Crystal record: Y6LaSbO12 (R-3)

Y6LaSbO12 was derived from Y3BiO6 (R-3) by replacing Bi by Sb, then replacing 50% of the Sb by La in an ordered pattern.

How was it computed?
Structure relaxed by r2SCAN in the program VASP. Also run on that structure: the hybrid HSE06 (VASP). Relaxed separately: PBEsol (Quantum ESPRESSO).

Computing times, on virtual CPUs of a shared Intel Xeon server
Method | k-points | One run
r2SCAN (VASP) | 3×3×3 | not given
r2SCAN (GPAW) | 3×3×3 | 41 min on 8 CPUs
PBEsol (Quantum ESPRESSO) | 3×3×3 | not given
LAK (VASP) | 3×3×3 | not given
TM (VASP) | 3×3×3 | not given
PBE0-1/3 (VASP) | 2×2×2 | not given
HSE06 (VASP) | 2×2×2 | not given
One run is the wall time to compute the 20-atom cell from scratch, at fixed geometry with those k-points, plus any analysis of its bands, orbitals and charges, which differs between methods.

Spin-orbit coupling is left out of the properties listed below, though the crystal holds Sb.

Where are the atoms?
data_Y6LaSbO12
_symmetry_space_group_name_H-M 'R-3'
_symmetry_Int_Tables_number 148
_cell_length_a 9.572
_cell_length_b 9.572
_cell_length_c 11.714
_cell_angle_alpha 90
_cell_angle_beta 90
_cell_angle_gamma 120
loop_
_atom_site_label
_atom_site_fract_x
_atom_site_fract_y
_atom_site_fract_z
O1 0.0199 0.2192 0.4023
O2 0.1894 0.1622 0.1398
Y1 0.0388 0.2659 0.2141
La1 0 0 0
Sb1 0 0 0.5

What does the calculation predict?
Property | Method and value
Band gap (eV) | r2SCAN gives 2.72, HSE06 gives 3.44, PBEsol gives 2.45
Formation energy (eV/atom) | r2SCAN gives −3.483, PBEsol gives −3.260
Volume per atom (Å³) | r2SCAN gives 15.49, PBEsol gives 15.24
Harmonic-mean electron mass (m_e) | r2SCAN gives 1.353, PBEsol gives 1.347

In r2SCAN the gap is indirect; the valence edge is mainly O p and Sb s; the conduction edge is mainly O p, Sb p and Y d. PBE0-1/3 typically makes a semiconductor's gap 1.1 eV too wide. The hybrid PBE0-1/3 in the program VASP disagrees on the band gap, giving 4.71 eV.

What is known of its stability?
At 0 K, the machine-learned potential SevenNet-0 finds it unstable, with imaginary vibration at the zone centre (down to 72i cm⁻¹).